Relaxed structures: SrNiGe3

One point defect at a time was put into SrNiGe3: Ge vacancy (6-fold site); Sr vacancy. The perfect cell has 25 atoms. Its lattice was held, and the atoms relaxed.

A neutral Ge vacancy (6-fold site) in SrNiGe3 (I4mm), 25-atom cell, relaxed in r2SCAN:
24
Lattice="-6.5439 -2.1813 -4.9879 -6.5439 -2.1813 4.9879 -2.1813 6.5439 4.9879" pbc="T T T"
Ge -8.725 -2.181 -2.499
Ge -6.541 -0.001 -2.5
Ni -6.527 -2.161 -1.476
Sr -4.308 0.011 -0.06
Sr -8.718 -0.016 0.028
Ge -6.544 2.181 0.833
Ge -10.971 -2.211 0.921
Ge -6.479 -2.152 0.921
Ge -10.847 -0.037 2.494
Ge -6.598 -0.027 2.498
Ge -4.353 2.111 2.456
Ge -8.735 2.251 2.456
Ge -6.489 4.39 2.498
Ni -13.088 0 3.442
Ni -4.379 -0.02 3.512
Ni -8.73 0.198 3.546
Ni -4.357 4.165 3.546
Sr -6.598 -2.193 4.928
Sr -10.914 2.197 5.016
Sr -6.544 2.181 4.967
Ge -8.715 0.029 5.857
Ge -4.373 4.333 5.857
Ge -8.784 2.218 7.482
Ge -6.546 4.364 7.476

A neutral Ge vacancy (6-fold site) in SrNiGe3 (I4mm), 25-atom cell, relaxed in PBEsol:
24
Lattice="-6.495 -2.165 -4.9547 -6.495 -2.165 4.9547 -2.165 6.495 4.9547" pbc="T T T"
Ge -8.66 -2.165 -2.48
Ge -6.493 -0.001 -2.48
Ni -6.481 -2.148 -1.462
Sr -4.279 0.009 -0.053
Sr -8.655 -0.006 0.023
Ge -6.495 2.165 0.824
Ge -10.867 -2.191 0.906
Ge -6.453 -2.139 0.906
Ge -4.325 2.104 2.446
Ge -8.665 2.226 2.446
Ge -10.771 -0.039 2.477
Ge -6.543 -0.028 2.484
Ge -6.447 4.358 2.484
Ni -12.99 0 3.426
Ni -4.344 -0.017 3.493
Ni -8.664 0.167 3.514
Ni -4.326 4.163 3.514
Sr -6.546 -2.174 4.902
Sr -6.495 2.165 4.939
Sr -10.829 2.171 4.978
Ge -8.647 0.027 5.812
Ge -4.343 4.303 5.812
Ge -8.714 2.204 7.432
Ge -6.497 4.331 7.43

A neutral Sr vacancy in SrNiGe3 (I4mm), 25-atom cell, relaxed in r2SCAN:
{"group": "I4", "cell": {"a": 9.755, "c": 9.976}, "sites": [["Ge", "2a", 0, 0, 0.4076], ["Ge", "4b", 0, 0.5, 0.2529], ["Ge", "8c", 0.0961, 0.7121, 0.9177], ["Ge", "8c", 0.0966, 0.1945, 0.2396], ["Ge", "8c", 0.0977, 0.1961, 0.7561], ["Ni", "2a", 0, 0, 0.6462], ["Ni", "8c", 0.1024, 0.6971, 0.1515], ["Sr", "8c", 0.0969, 0.7011, 0.4989]]}

A neutral Sr vacancy in SrNiGe3 (I4mm), 25-atom cell, relaxed in PBEsol:
{"group": "I4", "cell": {"a": 9.682, "c": 9.909}, "sites": [["Ge", "2a", 0, 0, 0.408], ["Ge", "4b", 0, 0.5, 0.2535], ["Ge", "8c", 0.0971, 0.7113, 0.9184], ["Ge", "8c", 0.0976, 0.1964, 0.2402], ["Ge", "8c", 0.0977, 0.1963, 0.7551], ["Ni", "2a", 0, 0, 0.6451], ["Ni", "8c", 0.1027, 0.6963, 0.1515], ["Sr", "8c", 0.0969, 0.701, 0.4986]]}
